VRuFe2 (P4/mmm)

VRuFe2 was derived from VRuCo2 (P4/mmm) by replacing Co by Fe.

Method
VASP relaxed the cell in PBEsol, with PBE PAW potentials (V_sv, Fe, Ru_pv), a 500 eV cutoff, Gaussian smearing of 0.1 eV. A copy was also relaxed with the machine-learned potential PET-OMat-S.

Computing times, on virtual CPUs of a shared Intel Xeon server
Method | k-points | One run
PBEsol (VASP) | 10×10×10 | 4.6 min on 1 CPU
r2SCAN+SOC (VASP) | 10×10×10 | 15 min on 12 CPUs
PET-OMat-S | n/a | under 1 s on 1 CPU
One run is the wall time to compute the 4-atom cell from scratch, at fixed geometry with those k-points, plus any analysis of its bands, orbitals and charges, which differs between methods.

The density of states is a broadened average over interpolated bands, and can be 20% or more from the value at the Fermi level itself. Bulk VRuFe2 was computed with parallel spins. At its relaxed geometry under PBEsol, the lower of two antiparallel starts ends within 15 meV per magnetic atom, so the true order is left open.

Structure
The crystal is tetragonal (P4/mmm). Its primitive cell in JSON:
{"lattice_angstrom": [[3.5748, 0.0, 0.0], [0.0, 3.5748, 0.0], [0.0, 0.0, 3.6542]], "species": ["V", "Fe", "Fe", "Ru"], "fractional": [[0.0, 0.0, 0.0], [0.0, 0.5, 0.5], [0.5, 0.0, 0.5], [0.5, 0.5, 0.0]]}

Properties
Formation energy (eV/atom): PBEsol gives −0.082, PET-OMat-S gives −0.049
Spin moment per atom (μB): PBEsol gives 0.55
Volume per atom (Å³): PBEsol gives 11.67, PET-OMat-S gives 12.24
Bulk modulus (GPa): PBEsol gives 247, PET-OMat-S gives 116
Density of states at E_F (states/eV per atom): PBEsol gives 1.06
Shear modulus (GPa): PBEsol gives 120, PET-OMat-S gives 55

It has no band gap in PBEsol, and the states at the Fermi level are mainly Fe d and Ru d.

Stability
At 0 K, PBEsol finds no imaginary vibration at the zone centre, though PET-OMat-S finds it unstable, with imaginary vibration in a supercell of 32 atoms (down to 56i cm⁻¹).